Relaxed structures: FePt2Mn

A uniaxial stress strained FePt2Mn along [010]. Positive strain is tensile. Indices refer to the conventional cell of the ordered crystal (Pmmm). On the tetragonal axes of the simpler crystal in which Fe and Mn aren't told apart, [010] is of the type <001>. The atoms and the rest of the lattice relaxed, so that the only stress is the imposed one.

FePt2Mn (Pmmm), spin-polarized, relaxed in PBEsol (VASP):
{"group": "Pmmm", "cell": {"a": 2.725, "b": 3.664, "c": 5.445}, "sites": [["Fe", "1h", 0.5, 0.5, 0.5], ["Mn", "1f", 0.5, 0.5, 0], ["Pt", "2q", 0, 0, 0.2524]]}

FePt2Mn (Pmmm), -1% uniaxial strain along [010], spin-polarized, relaxed in PBEsol (VASP):
{"group": "Pmmm", "cell": {"a": 2.735, "b": 3.627, "c": 5.465}, "sites": [["Fe", "1h", 0.5, 0.5, 0.5], ["Mn", "1f", 0.5, 0.5, 0], ["Pt", "2q", 0, 0, 0.2525]]}

FePt2Mn (Pmmm), -2% uniaxial strain along [010], spin-polarized, relaxed in PBEsol (VASP):
{"group": "Pmmm", "cell": {"a": 2.747, "b": 3.59, "c": 5.486}, "sites": [["Fe", "1h", 0.5, 0.5, 0.5], ["Mn", "1f", 0.5, 0.5, 0], ["Pt", "2q", 0, 0, 0.2526]]}

FePt2Mn (Pmmm), -3% uniaxial strain along [010], spin-polarized, relaxed in PBEsol (VASP):
{"group": "Pmmm", "cell": {"a": 2.759, "b": 3.553, "c": 5.509}, "sites": [["Fe", "1h", 0.5, 0.5, 0.5], ["Mn", "1f", 0.5, 0.5, 0], ["Pt", "2q", 0, 0, 0.2527]]}

FePt2Mn (Pmmm), -3% uniaxial strain along [010], other dimensions held, spin-polarized, relaxed in PBEsol (VASP):
{"group": "Pmmm", "cell": {"a": 2.725, "b": 3.553, "c": 5.445}, "sites": [["Fe", "1h", 0.5, 0.5, 0.5], ["Mn", "1f", 0.5, 0.5, 0], ["Pt", "2q", 0, 0, 0.2524]]}
